Relaxed structures: SrCaTe4

In SrCaTe4, every Te atom was replaced by S or Se. Each began in the structure of SrCaTe4, and the atoms and the lattice relaxed within its symmetry.

SrCaTe4 (P4/nbm), relaxed in LDA (VASP):
{"group": "P4/nbm", "origin": 2, "cell": {"a": 6.778, "c": 8.012}, "sites": [["Ca", "2b", 0.25, 0.25, 0.5], ["Sr", "2a", 0.25, 0.25, 0], ["Te", "8m", 0.1041, 0.6041, 0.2626]]}

SrCaTe4 (P4/nbm), relaxed in revTPSS (VASP):
{"group": "P4/nbm", "origin": 2, "cell": {"a": 6.936, "c": 8.193}, "sites": [["Ca", "2b", 0.25, 0.25, 0.5], ["Sr", "2a", 0.25, 0.25, 0], ["Te", "8m", 0.1073, 0.6073, 0.2618]]}

SrCaS4 (P4/nbm), relaxed in PBEsol (GPAW):
{"group": "P4/nbm", "origin": 2, "cell": {"a": 5.928, "c": 7.388}, "sites": [["Ca", "2b", 0.25, 0.25, 0.5], ["S", "8m", 0.1239, 0.6239, 0.2631], ["Sr", "2a", 0.25, 0.25, 0]]}

SrCaSe4 (P4/nbm), relaxed in PBEsol (GPAW):
{"group": "P4/nbm", "origin": 2, "cell": {"a": 6.252, "c": 7.719}, "sites": [["Ca", "2b", 0.25, 0.25, 0.5], ["Se", "8m", 0.1135, 0.6135, 0.2627], ["Sr", "2a", 0.25, 0.25, 0]]}

SrCaSe4 (P4/nbm), relaxed in LDA (VASP):
{"group": "P4/nbm", "origin": 2, "cell": {"a": 6.191, "c": 7.604}, "sites": [["Ca", "2b", 0.25, 0.25, 0.5], ["Se", "8m", 0.1126, 0.6126, 0.2633], ["Sr", "2a", 0.25, 0.25, 0]]}

SrCaSe4 (P4/nbm), relaxed in revTPSS (VASP):
{"group": "P4/nbm", "origin": 2, "cell": {"a": 6.34, "c": 7.774}, "sites": [["Ca", "2b", 0.25, 0.25, 0.5], ["Se", "8m", 0.1152, 0.6152, 0.2623], ["Sr", "2a", 0.25, 0.25, 0]]}

SrCaSe4 (P4/nbm), held on the lattice of SrCaTe4, relaxed in HSE06 (VASP):
{"group": "P4/nbm", "origin": 2, "cell": {"a": 6.94, "c": 8.246}, "sites": [["Ca", "2b", 0.25, 0.25, 0.5], ["Se", "8m", 0.1262, 0.6261, 0.2601], ["Sr", "2a", 0.25, 0.25, 0]]}

SrCaSe4 (P4/nbm), held on the lattice of SrCaTe4, relaxed in PBEsol (GPAW):
{"group": "P4/nbm", "origin": 2, "cell": {"a": 6.829, "c": 8.135}, "sites": [["Ca", "2b", 0.25, 0.25, 0.5], ["Se", "8m", 0.1227, 0.6227, 0.2611], ["Sr", "2a", 0.25, 0.25, 0]]}

SrCaSe4 (P4/nbm), held on the lattice of SrCaTe4, relaxed in r2SCAN (VASP):
{"group": "P4/nbm", "origin": 2, "cell": {"a": 6.975, "c": 8.245}, "sites": [["Ca", "2b", 0.25, 0.25, 0.5], ["Se", "8m", 0.1255, 0.6255, 0.2602], ["Sr", "2a", 0.25, 0.25, 0]]}
